Mg2PbSn2S5 (I4/mmm)

The starting structure is that of PbSn4Te5 (I4/mmm), with half of the Sn replaced by Mg and Te replaced by S in one ordered arrangement.

How was it computed?
Structure relaxed by PBE in the program VASP. Relaxed separately: the machine-learned potential PET-OMat-S.

Computing times, on virtual CPUs of a shared server
Method | k-points | One run
PBE (VASP) | 6×6×6 | 4.2 min on 1 CPU
PET-OMat-S | n/a | under 1 s on 1 CPU
One run is the wall time to compute the 10-atom cell from scratch, at fixed geometry with those k-points, plus any analysis of its bands, orbitals and charges, which differs between methods.

A machine-learned potential finds that this structure, once disturbed, distorts and gains at least 10 meV per atom. Spin-orbit coupling is left out of the properties listed below, though the crystal holds Pb. The formation energy's elemental references include the S8 molecule.

Where are the atoms?
data_Mg2PbSn2S5
_symmetry_space_group_name_H-M 'I4/mmm'
_symmetry_Int_Tables_number 139
_cell_length_a 4.058
_cell_length_b 4.058
_cell_length_c 28.022
_cell_angle_alpha 90
_cell_angle_beta 90
_cell_angle_gamma 90
loop_
_atom_site_label
_atom_site_fract_x
_atom_site_fract_y
_atom_site_fract_z
Mg1 0 0 0.2042
S1 0 0 0.1129
S2 0 0 0.5
S3 0 0 0.2936
Sn1 0 0 0.3918
Pb1 0 0 0

Mg has 6 S at 2.51 to 2.87 Å; Sn has 6 S at 2.75 to 3.03 Å; Pb has 6 S at 2.87 to 3.16 Å.

What does the calculation predict?
Property | PBE | PET-OMat-S
Band gap (eV) | 0.05 | n/a
Formation energy (eV/atom) | −0.767 | −0.777
Volume per atom (Å³) | 23.07 | 23.05
Highest TO phonon at Γ (cm⁻¹) | 327 | 324

The PBE gap is so narrow that the bands may be crossed or inverted.

What is known of its stability?
At 0 K, PBE finds it unstable, with imaginary vibration at the zone centre (down to 105i cm⁻¹).